Relaxed structures from a DFT study of interstitial Ti in BAs (F-43m)

They can include metastable forms and reference structures, such as a clean host or a free molecule. Learned potentials proposed many of the starting structures, and made any amorphous part.

A periodic cell (As27B27Ti), relaxed in DD-RSH-CAM:
55
Lattice="-7.1767 0 7.1767 0 7.1767 7.1767 -7.1767 7.1767 0" pbc="T T T"
B -4.779 2.394 2.397
B -0.028 2.355 2.38
B -7.151 4.815 2.385
B -2.397 4.78 2.396
B -9.533 7.195 2.384
B -4.822 7.15 2.379
As -3.588 3.587 3.589
As -5.988 5.99 3.594
As -8.366 8.359 3.594
B -4.786 0.008 4.788
B -7.159 2.39 4.794
B -4.785 4.784 4.79
B -0.02 4.784 4.795
B -9.446 4.893 4.816
B -7.172 7.18 4.815
B -2.389 7.161 4.79
B -4.899 9.462 4.791
B -9.569 9.565 4.79
As -5.984 3.586 5.979
As -8.341 6.008 6.05
As -3.584 5.984 5.976
As -10.769 8.365 5.975
As -6.001 8.355 6.046
As -8.371 10.763 5.979
B -4.807 2.367 7.144
B -2.373 4.803 7.147
B -9.559 2.389 7.179
B -7.157 4.773 7.212
B -9.583 7.194 7.211
B -4.768 7.159 7.21
B -7.195 9.58 7.212
B -4.792 11.96 7.178
As -10.768 10.762 8.191
As -8.376 3.578 8.373
As -10.776 5.975 8.372
As -5.964 5.967 8.4
As -13.165 8.366 8.355
As -8.39 8.386 8.4
As -3.577 8.375 8.374
As -5.976 10.772 8.375
As -8.367 13.157 8.358
B -9.584 9.605 9.534
B -11.966 11.905 9.532
B -7.177 7.176 9.587
Ti -10.763 10.765 10.741
As -8.377 5.976 10.764
As -10.847 8.24 10.791
As -5.976 8.374 10.764
As -13.294 10.698 10.78
As -8.244 10.835 10.792
As -10.678 13.274 10.8
As -8.377 8.378 13.133
As -13.153 13.147 13.132
As -10.754 10.772 13.196
B -7.178 7.173 14.34

A periodic cell (As27B27Ti, charge -1, net moment 1 μB), relaxed in DD-RSH-CAM:
55
Lattice="-7.1767 0 7.1767 0 7.1767 7.1767 -7.1767 7.1767 0" pbc="T T T"
B -2.382 2.387 0.014
B -4.794 4.787 0.014
B -4.782 2.392 2.397
B -0.022 2.364 2.386
B -7.157 4.808 2.389
B -2.395 4.781 2.397
B -9.541 7.192 2.39
B -4.812 7.155 2.385
As -3.588 3.587 3.59
As -5.987 5.989 3.585
As -8.366 8.361 3.585
B -7.163 2.393 4.797
B -4.786 4.786 4.791
B -9.489 4.855 4.821
B -11.961 7.185 4.795
B -7.174 7.178 4.804
B -2.392 7.163 4.795
B -4.861 9.496 4.804
B -9.567 9.563 4.791
B -7.191 11.957 4.797
As -5.984 3.584 5.981
As -8.354 5.993 6.016
As -3.582 5.984 5.981
As -10.771 8.366 5.98
As -5.993 8.364 6.013
As -8.369 10.766 5.982
B -4.801 2.374 7.153
B -7.165 4.777 7.203
B -2.377 4.797 7.154
B -9.577 7.184 7.202
B -4.774 7.167 7.201
B -7.187 9.574 7.203
As -10.767 10.763 8.214
As -8.371 3.576 8.373
As -10.778 5.979 8.372
As -5.965 5.966 8.393
As -13.161 8.369 8.36
As -8.389 8.385 8.393
As -3.575 8.371 8.374
As -5.982 10.774 8.374
As -8.37 13.156 8.362
B -4.796 4.751 9.535
B -9.57 9.589 9.537
B -7.176 7.176 9.585
Ti -10.766 10.762 10.736
As -8.373 5.979 10.771
As -10.823 8.249 10.771
As -5.979 8.371 10.771
As -13.283 10.718 10.761
As -8.253 10.812 10.769
As -10.705 13.269 10.779
As -8.379 8.379 13.141
As -13.152 13.146 13.141
As -10.757 10.771 13.239
B -7.177 7.174 14.348

A periodic cell (As27B27Ti, charge +4), relaxed in DD-RSH-CAM:
55
Lattice="-7.1767 0 7.1767 0 7.1767 7.1767 -7.1767 7.1767 0" pbc="T T T"
B -2.376 2.374 0.045
B -4.825 4.823 0.045
B -7.188 7.187 0.045
B -2.386 0.037 2.391
B -4.795 2.406 2.412
B -0.04 2.385 2.386
B -7.162 4.813 2.386
B -2.406 4.793 2.412
B -4.816 7.161 2.39
As -3.601 3.6 3.595
As -5.983 5.979 3.604
As -8.395 8.396 3.606
B -4.833 0.036 4.841
B -7.167 2.368 4.84
B -2.413 2.412 4.794
B -9.539 4.825 4.822
B -4.789 4.787 4.794
B -0.034 4.83 4.84
B -7.188 7.188 4.755
B -2.368 7.161 4.842
B -4.836 9.55 4.821
As -5.987 3.605 5.982
As -8.355 6.024 6.019
As -3.606 5.98 5.986
As -10.771 8.394 5.985
As -6.022 8.353 6.019
As -8.391 10.77 5.982
B -4.826 2.379 7.169
B -7.187 4.77 7.183
B -2.376 4.818 7.17
B -9.606 7.189 7.184
B -4.771 7.186 7.183
B -7.19 9.605 7.183
As -10.778 10.775 8.234
As -8.39 3.611 8.391
As -10.767 5.987 8.393
As -6.025 6.026 8.351
As -8.352 8.349 8.352
As -13.17 8.384 8.397
As -3.611 8.388 8.393
As -5.988 10.764 8.39
As -8.385 13.168 8.397
B -4.834 4.827 9.524
B -9.544 9.547 9.523
B -7.189 7.187 9.602
As -8.39 5.985 10.772
As -10.764 8.231 10.787
As -5.988 8.39 10.772
As -13.319 10.789 10.782
Ti -10.776 10.776 10.797
As -8.236 10.763 10.781
As -10.789 13.319 10.787
As -8.374 8.37 13.195
As -13.18 13.18 13.194
As -10.776 10.776 13.337

A periodic cell (As27B27Ti, charge -2), relaxed in DD-RSH-CAM:
55
Lattice="-7.1767 0 7.1767 0 7.1767 7.1767 -7.1767 7.1767 0" pbc="T T T"
B -2.382 2.382 0.022
B -4.793 4.79 0.021
B -2.369 0.019 2.388
B -4.782 2.392 2.397
B -7.162 4.8 2.39
B -2.394 4.781 2.397
B -4.807 7.154 2.388
B -7.191 9.55 2.39
As -3.589 3.587 3.593
As -5.989 5.984 3.58
As -8.364 8.366 3.581
B -7.168 2.392 4.798
B -9.531 4.821 4.828
B -4.788 4.786 4.791
B -11.96 7.186 4.801
B -7.176 7.175 4.789
B -2.393 7.163 4.8
B -4.82 9.525 4.827
B -9.565 9.564 4.791
B -7.185 11.957 4.797
As -5.985 3.58 5.981
As -8.368 5.983 5.99
As -3.582 5.983 5.983
As -10.771 8.367 5.983
As -5.986 8.368 5.99
As -8.368 10.77 5.981
B -4.795 2.381 7.161
B -7.171 4.777 7.194
B -2.382 4.793 7.161
B -9.572 7.181 7.195
B -4.781 7.169 7.194
B 0 7.175 7.175
B -7.182 9.573 7.194
As -10.765 10.763 8.241
As -8.369 3.574 8.37
As -10.778 5.981 8.37
As -5.967 5.963 8.392
As -13.159 8.37 8.363
As -8.387 8.387 8.393
As -3.575 8.367 8.37
As -5.984 10.775 8.37
As -8.371 13.157 8.362
B -4.776 4.792 9.546
B -9.58 9.561 9.542
B -7.176 7.175 9.585
As -10.797 8.249 10.747
As -13.271 10.734 10.747
As -8.258 10.794 10.749
As -10.736 13.278 10.744
As -8.371 5.98 10.775
As -5.982 8.37 10.775
Ti -10.765 10.763 10.751
As -8.381 8.379 13.149
As -13.148 13.147 13.149
As -10.763 10.762 13.278

A periodic cell (As27B27Ti, net moment 2 μB), relaxed in DD-RSH-CAM:
55
Lattice="-7.1767 0 7.1767 0 7.1767 7.1767 -7.1767 7.1767 0" pbc="T T T"
B -2.377 2.381 0.023
B -4.799 4.791 0.022
B -7.176 7.174 0.006
B -2.374 0.015 2.383
B -4.783 2.392 2.401
B -0.021 2.373 2.382
B -7.158 4.799 2.384
B -2.394 4.781 2.401
B -4.803 7.158 2.384
As -3.588 3.586 3.589
As -5.982 5.981 3.584
As -8.371 8.368 3.584
B -4.794 0.012 4.807
B -7.162 2.384 4.809
B -9.511 4.837 4.827
B -4.784 4.783 4.788
B -7.176 7.175 4.782
B -2.383 7.161 4.806
B -4.844 9.519 4.824
B -9.569 9.566 4.788
B -7.193 11.966 4.808
As -5.983 3.587 5.98
As -8.351 5.999 6.009
As -3.586 5.981 5.979
As -10.768 8.369 5.979
As -6 8.352 6.007
As -8.37 10.763 5.98
B -4.805 2.373 7.149
B -2.372 4.799 7.149
B -7.168 4.776 7.194
B -9.58 7.181 7.192
B -4.773 7.168 7.193
B -7.183 9.575 7.193
As -10.763 10.761 8.208
As -8.372 3.585 8.375
As -10.769 5.977 8.376
As -5.978 5.981 8.38
As -13.161 8.371 8.366
As -8.372 8.368 8.378
As -3.584 8.373 8.376
As -5.982 10.765 8.376
As -8.37 13.155 8.366
B -4.79 4.767 9.507
B -9.565 9.576 9.504
B -7.176 7.175 9.59
Ti -10.767 10.766 10.745
As -8.372 5.978 10.771
As -10.788 8.254 10.773
As -5.981 8.372 10.772
As -13.286 10.738 10.771
As -8.252 10.786 10.774
As -10.736 13.277 10.777
As -8.374 8.374 13.156
As -13.156 13.151 13.155
As -10.763 10.764 13.26

A periodic cell (As27B27Ti, charge +1, net moment 1 μB), relaxed in DD-RSH-CAM:
55
Lattice="-7.1767 0 7.1767 0 7.1767 7.1767 -7.1767 7.1767 0" pbc="T T T"
B -2.38 2.384 0.014
B -4.797 4.789 0.014
B -7.177 7.175 0.006
B -2.37 0.017 2.385
B -4.782 2.393 2.4
B -0.023 2.371 2.384
B -7.153 4.802 2.384
B -2.395 4.78 2.401
B -4.806 7.156 2.385
As -3.588 3.587 3.589
As -5.982 5.981 3.589
As -8.371 8.368 3.589
B -4.799 0.015 4.804
B -7.156 2.378 4.808
B -4.783 4.782 4.789
B -0.02 4.795 4.808
B -9.479 4.86 4.814
B -7.177 7.175 4.79
B -2.377 7.158 4.804
B -4.874 9.489 4.814
B -9.57 9.568 4.789
As -5.983 3.586 5.977
As -8.345 6.007 6.028
As -3.584 5.98 5.975
As -6.008 8.343 6.028
As -10.769 8.369 5.974
As -8.37 10.764 5.977
B -4.81 2.367 7.143
B -2.366 4.806 7.143
B -7.164 4.772 7.199
B -9.584 7.187 7.197
B -4.769 7.162 7.197
B -7.189 9.578 7.199
As -10.765 10.763 8.182
As -8.375 3.586 8.375
As -10.767 5.975 8.375
As -5.977 5.98 8.381
As -13.16 8.371 8.368
As -8.376 8.37 8.381
As -3.586 8.374 8.376
As -5.978 10.763 8.375
As -8.37 13.155 8.368
B -4.777 4.752 9.497
B -9.576 9.598 9.497
B -7.176 7.175 9.586
Ti -10.765 10.763 10.732
As -8.374 5.977 10.764
As -10.806 8.249 10.799
As -5.979 8.373 10.764
As -13.286 10.727 10.796
As -8.244 10.799 10.796
As -10.724 13.277 10.799
As -8.372 8.374 13.152
As -10.765 10.763 13.224
As -13.157 13.153 13.152
